Crystal record: LaPd6As (P4/mmm)

LaPd6As was built from LaPd6Bi (P4/mmm) by replacing Bi by As.

How was it computed?
The geometry is from r2SCAN (VASP, 450 eV cutoff) under symmetry constraints. Single-point runs followed with the hybrid HSE06 (VASP). Values from PBEsol (VASP) and the machine-learned potential MACE-MPA-0 follow a separate relaxation.

Computing times, on virtual CPUs of a shared Intel Xeon server
Method | k-points | One run
r2SCAN (VASP) | 9×9×5 | 4.2 min on 1 CPU
PBEsol (VASP) | 9×9×5 | 2.5 min on 1 CPU
SCAN (VASP) | 9×9×5 | 6 min on 1 CPU
OFR2 (VASP) | 9×9×5 | 3.2 min on 1 CPU
HSE06 (VASP) | 8×8×4 | 25 min on 16 CPUs
MACE-MPA-0 | n/a | under 1 s on 1 CPU
One run is the wall time to compute the 8-atom cell from scratch, at fixed geometry with those k-points, plus any analysis of its bands, orbitals and charges, which differs between methods. HSE06 (VASP) takes its exact exchange from every second k-point along each axis.

A machine-learned potential finds that this structure, once disturbed, distorts and gains at least 17 meV per atom. HSE06 tends to make a metal's bands too wide and its moments too large, so a GGA is often nearer to measurement. The density of states is a broadened average over interpolated bands, and can be 20% or more from the value at the Fermi level itself.

Where are the atoms?
The crystal is tetragonal (P4/mmm). Its primitive cell in POSCAR format:
LaPd6As
1.0
4.1789 0 0
0 4.1789 0
0 0 7.7581
Pd La As
6 1 1
Direct
0.5 0.5 0
0.5 0.5 0.5
0 0.5 0.2766
0 0.5 0.7234
0.5 0 0.2766
0.5 0 0.7234
0 0 0
0 0 0.5

What does the calculation predict?
Property | r2SCAN | HSE06 | PBEsol | MACE-MPA-0
Formation energy (eV/atom) | −0.473 | n/a | −0.467 | −0.487
Volume per atom (Å³) | 16.93 | n/a | 16.37 | 17.28
Bulk modulus (GPa) | 134 | n/a | 148 | 131
Density of states at E_F (states/eV per atom) | 0.43 | 0.30 | 0.43 | n/a
Shear modulus (GPa) | 25 | n/a | 33 | 30
Debye temperature from elasticity (K) | 202 | n/a | 231 | 225
Highest phonon at Γ (cm⁻¹) | n/a | n/a | 194 | 164

It has no band gap in r2SCAN, and the states at the Fermi level are mainly Pd d. It has none in HSE06 either.

What is known of its stability?
At 0 K, PBEsol finds a vibration that is very soft or unstable.